Crystal record: HgSbS2Cl (Pnma)

This crystal was derived from CdSbS2Cl (Pnma) by replacing Cd by Hg.

Method
The geometry is from PBE (VASP, 450 eV cutoff) under symmetry constraints. Single-point runs followed with the hybrid PBE0@PBE (GPAW). Values from the machine-learned potential PET-OMat-S+D3(BJ) follow a separate relaxation.

Computing times, on virtual CPUs of a shared server
Method | k-points | One run
PBE (VASP) | 3×6×2 | not given
PBE0@PBE (GPAW) | 1×3×1 | 1.7 min on 6 CPUs
PET-OMat-S+D3(BJ) | n/a | under 1 s on 1 CPU
One run is the wall time to compute the 20-atom cell from scratch, at fixed geometry with those k-points, plus any analysis of its bands, orbitals and charges, which differs between methods.

The PBE0@PBE k-mesh misses a band edge, which was reached by a step of 0.15 eV along the PBE bands. Spin-orbit coupling is left out of the properties listed below, though the crystal holds Hg. The formation energy's elemental references include the S8 molecule. In PBE, the conduction edge lies off the points of symmetry and was only roughly located, which at times puts the electron mass 10% or more off.

Structure
Orthorhombic, Pnma (No. 62), with a = 8.794 Å, b = 4.083 Å, c = 14.165 Å
S 4c (0.210, 3/4, 0.1683), 4c (0.415, 1/4, 0.4139)
Cl 4c (0.050, 1/4, 0.3948)
Hg 4c (0.021, 1/4, 0.7285)
Sb 4c (0.184, 1/4, 0.0309)

Hg has 2 Cl at 2.76 and 2 S at 2.50 to 2.52 Å; Sb has 5 S at 2.49 to 2.83 Å.

Properties
Band gap (eV): PBE gives 1.00, PBE0@PBE gives 2.55
Formation energy (eV/atom): PBE gives −0.340, PET-OMat-S+D3(BJ) gives −0.515
Volume per atom (Å³): PBE gives 25.43, PET-OMat-S+D3(BJ) gives 23.50
Harmonic-mean electron mass (m_e): PBE gives 0.300
Harmonic-mean hole mass (m_e): PBE gives 1.35

In PBE the gap is indirect; the valence edge is mainly S p and Cl p.

Stability
At 0 K, PET-OMat-S+D3(BJ) finds a vibration that is very soft or unstable.